Trigonal YPd2As2 from first principles

This crystal was built from YCu2As2 (P-3m1) by replacing Cu by Pd.

Method
The geometry is from r2SCAN (our DFT code, 500 eV cutoff) under symmetry constraints. Values from the hybrid HSE06 (our DFT code) follow a separate relaxation.

Computing times, on virtual CPUs of a shared AMD EPYC server
Method | k-points | One run
r2SCAN (our DFT code) | 10×10×6 | 30 s on 1 CPU
LAK (VASP) | 10×10×6 | not given
OFR2 (VASP) | 10×10×6 | not given
HSE06 (our DFT code) | 8×8×5 | 35 s on 4 CPUs
HISS+SOC (our DFT code) | 8×8×5 | 93 s on 12 CPUs
PBEsol+DMFT (w2dynamics) | 12×12×8 | not given
One run is the wall time to compute the 5-atom cell from scratch, at fixed geometry with those k-points, plus any analysis of its bands, orbitals and charges, which differs between methods. DMFT's k-points and times are for primitive cells, which can have fewer atoms, and one run covers its bands and all the iterations of its loop.

The plasma energy is the unscreened one, from the bands' slopes on the Fermi surface, which was sampled on a fine grid of its own, and not on the k-mesh. It is not the plasmon's energy, which is shifted by transitions between bands. Among metals that have been measured, Drude fits to optical data mostly come within 10% of such values for simple and noble metals. They are up to about 40% lower for transition metals and their compounds, and lower still for strongly correlated ones. The mean over directions is a root mean square. The resistivity is only the part that phonons cause in a perfect, ordered crystal, by the Boltzmann equation with harmonic phonons and no thermal expansion. In tests, half of 74 compounds measured 1.1 to 2 times r2SCAN's value, or 1.2 to 2.1 times PBEsol's, in part from their defects. A quarter measured more, carbides often several times as much, and a few about a third less than was computed. The mean over directions is the inverse of the mean conductivity, and is near a polycrystal's value. HSE06 tends to make a metal's bands too wide and its moments too large, so a GGA is often nearer to measurement.

Structure
The crystal is trigonal (P-3m1). Its primitive cell in extended XYZ format, in Å:
5
Lattice="4.1708 0 0 -2.0854 3.6121 0 0 0 6.5096" pbc="T T T"
Pd 0 2.408 2.361
Pd 2.085 1.204 4.149
As 0 2.408 4.851
As 2.085 1.204 1.658
Y 0 0 0

Properties
Method | Formation energy (eV/atom) | Volume per atom (Å³) | Resistivity from phonons at 300 K (mean over directions), in μΩ cm | Drude plasma energy (mean over directions), in eV
r2SCAN | −0.887 | 19.61 | 28.7 | 4.59
HSE06 | −0.948 | 19.46 | n/a | n/a

It has no band gap in r2SCAN, and the states at the Fermi level are mainly As p and Pd d. It has none in HSE06 or HISS+SOC either. Dynamical mean-field theory (PBEsol+DMFT in w2dynamics; U = 5.1 eV and J = 0.7 eV on Pd d; a static U of 2 eV on As p) describes the paramagnet at 600 K. Such results depend on U and J, and some true Mott insulators stay metals. The paramagnet is a Fermi liquid. It has a mass enhancement of 1.0 and no large unscreened d moment.

Stability
At 0 K, r2SCAN finds no imaginary vibration in a supercell of 160 atoms.